Relaxed structures: Fe11Co

The amount of Ga in Fe11Co was varied, by putting it in place of one Fe atom (site 1 of 6) in cells of 48 and 12 atoms. In each cell the atoms and the lattice relaxed.

Fe11Co (P-6m2), relaxed in mBEEF (VASP):
{"group": "P-6m2", "cell": {"a": 2.42, "c": 22.953}, "sites": [["Co", "1f", "2/3", "1/3", 0.5], ["Fe", "1e", "2/3", "1/3", 0], ["Fe", "2h", "1/3", "2/3", 0.0833], ["Fe", "2h", "1/3", "2/3", 0.2499], ["Fe", "2h", "1/3", "2/3", 0.4152], ["Fe", "2i", "2/3", "1/3", 0.1663], ["Fe", "2i", "2/3", "1/3", 0.3331]]}

Fe11Co (P-6m2), relaxed in HSE06 (our DFT code):
{"group": "P-6m2", "cell": {"a": 2.415, "c": 22.884}, "sites": [["Co", "1f", "2/3", "1/3", 0.5], ["Fe", "1e", "2/3", "1/3", 0], ["Fe", "2h", "1/3", "2/3", 0.0824], ["Fe", "2h", "1/3", "2/3", 0.2496], ["Fe", "2h", "1/3", "2/3", 0.414], ["Fe", "2i", "2/3", "1/3", 0.1656], ["Fe", "2i", "2/3", "1/3", 0.3313]]}

Ga substituting for Fe (site 1 of 6) in Fe11Co (P-6m2), 2.27% Ga, spin-polarized, relaxed in PBEsol (our DFT code) (doubtful):
{"group": "P3m1", "cell": {"a": 4.877, "c": 23.362}, "sites": [["Co", "1c", "2/3", "1/3", 0.4993], ["Co", "3d", 0.1665, 0.3329, 0.4993], ["Fe", "1a", 0, 0, 0.0853], ["Fe", "1a", 0, 0, 0.2509], ["Fe", "1a", 0, 0, 0.415], ["Fe", "1a", 0, 0, 0.5838], ["Fe", "1a", 0, 0, 0.748], ["Fe", "1c", "2/3", "1/3", 0.0023], ["Fe", "1c", "2/3", "1/3", 0.168], ["Fe", "1c", "2/3", "1/3", 0.3335], ["Fe", "1c", "2/3", "1/3", 0.6656], ["Fe", "1c", "2/3", "1/3", 0.8313], ["Fe", "3d", 0.0007, 0.5003, 0.0857], ["Fe", "3d", 0.001, 0.5005, 0.7478], ["Fe", "3d", 0.0011, 0.5005, 0.4155], ["Fe", "3d", 0.0011, 0.5006, 0.5832], ["Fe", "3d", 0.0015, 0.5008, 0.2511], ["Fe", "3d", 0.0016, 0.5008, 0.9167], ["Fe", "3d", 0.1671, 0.3342, 0.3339], ["Fe", "3d", 0.1672, 0.3343, 0.6651], ["Fe", "3d", 0.1675, 0.335, 0.1682], ["Fe", "3d", 0.17, 0.3401, 0.0039], ["Fe", "3d", 0.1701, 0.3401, 0.8297], ["Ga", "1a", 0, 0, 0.9168]]}

Ga substituting for Fe (site 1 of 6) in Fe11Co (P-6m2), 9.09% Ga, spin-polarized, relaxed in PBEsol (our DFT code):
12
Lattice="2.4617 0 0 -1.2308 2.1319 0 0 0 23.2272" pbc="T T T"
Fe 1.231 0.711 0.149
Fe 0 1.421 2.032
Fe 1.231 0.711 3.928
Fe 0 1.421 5.856
Fe 1.231 0.711 7.766
Fe 0 1.421 9.648
Co 1.231 0.711 11.584
Fe 0 1.421 13.524
Fe 1.231 0.711 15.425
Fe 0 1.421 17.324
Fe 1.231 0.711 19.217
Ga 0 1.421 21.296
